Cubic NbReMoRu from first principles

This crystal was built from NbWMoRu (F-43m; itself made from Nb2WRu by substitution) by replacing W by Re.

The geometry is from PBEsol (VASP, 450 eV cutoff) under symmetry constraints. Values from r2SCAN (VASP) follow a separate relaxation.

Computing times, on virtual CPUs of a shared server
Method | k-points | One run
PBEsol (VASP) | 10×10×10 | 34 s on 1 CPU
r2SCAN (VASP) | 10×10×10 | 80 s on 1 CPU
One run is the wall time to compute the 4-atom cell from scratch, at fixed geometry with those k-points, plus any analysis of its bands, orbitals and charges, which differs between methods.

A machine-learned potential finds that this structure, once disturbed, distorts and gains at least 16 meV per atom. The density of states is a broadened average over interpolated bands, and can be 20% or more from the value at the Fermi level itself. The Fermi velocity is from interpolated bands, which at times puts it 10 to 20% too low.

Formation energy (eV/atom): PBEsol gives 0.015, r2SCAN gives 0.001
Volume per atom (Å³): PBEsol gives 15.23, r2SCAN gives 15.59
Bulk modulus (GPa): PBEsol gives 293
Density of states at E_F (states/eV per atom): PBEsol gives 1.10, r2SCAN gives 1.06
Shear modulus (GPa): PBEsol gives 82
Debye temperature from elasticity (K): PBEsol gives 341
Highest phonon at Γ (cm⁻¹): PBEsol gives 189
Mean Fermi velocity (10⁵ m/s): PBEsol gives 3.3, r2SCAN gives 3.5

It has no band gap in PBEsol, and the states at the Fermi level are mainly Mo d and Ru d.

At 0 K, PBEsol finds no imaginary vibration at the zone centre.

The crystal is cubic, F-43m (No. 216), with a = 6.246 Å. Its sites are Nb 4d (1/4, 1/4, 3/4); Mo 4c (1/4, 1/4, 1/4); Ru 4b (0, 0, 1/2); Re 4a (0, 0, 0).